Crystal record: C2BiO3 (C2/m)

The starting structure is a calculated one from the Open Quantum Materials Database.

The geometry is from r2SCAN+rVV10 (VASP, 520 eV cutoff) under symmetry constraints. Single-point runs followed with the hybrid HSE06 (VASP) and LDA (GPAW). Values from rev-vdW-DF2 (VASP) follow a separate relaxation.

Computing times, on virtual CPUs of a shared Intel Xeon server
Method | k-points | One run
r2SCAN+rVV10 (VASP) | 5×5×7 | not given
rev-vdW-DF2 (VASP) | 5×5×7 | not given
LDA (GPAW) | 5×5×7 | 2.3 min on 6 CPUs
TPSS (VASP) | 5×5×7 | not given
MVS (VASP) | 5×5×7 | not given
HSE06 (VASP) | 3×3×4 | not given
One run is the wall time to compute the 12-atom cell from scratch, at fixed geometry with those k-points, plus any analysis of its bands, orbitals and charges, which differs between methods.

Spin-orbit coupling is left out of the properties listed below, though the crystal holds Bi. The formation energy's elemental references include diamond-cubic C.

The crystal is monoclinic (C2/m). Its primitive cell in POSCAR format:
C2BiO3
1.0
4.8029 -3.9486 0.0129
4.8029 3.9486 0.0129
-0.4207 0 4.2816
C O Bi
4 6 2
Direct
0.6497 0.464 0.1267
0.3503 0.536 0.8733
0.536 0.3503 0.8733
0.464 0.6497 0.1267
0.0747 0.0747 0.7663
0.9253 0.9253 0.2337
0.8272 0.4368 0.2913
0.1728 0.5632 0.7087
0.5632 0.1728 0.7087
0.4368 0.8272 0.2913
0.1472 0.1472 0.2937
0.8528 0.8528 0.7063

Bi has 5 O at 2.12 to 2.41 Å.

Property | r2SCAN+rVV10 | HSE06 | rev-vdW-DF2 | LDA
Band gap (eV) | 2.37 | 3.38 | 2.12 | 2.00
Formation energy (eV/atom) | −0.933 | n/a | −0.939 | n/a
Volume per atom (Å³) | 13.54 | n/a | 13.97 | n/a
Harmonic-mean hole mass (m_e) | 0.66 | n/a | 0.68 | n/a

In r2SCAN+rVV10 the gap is indirect; the valence edge is mainly O p; the conduction edge is mainly C p and O p.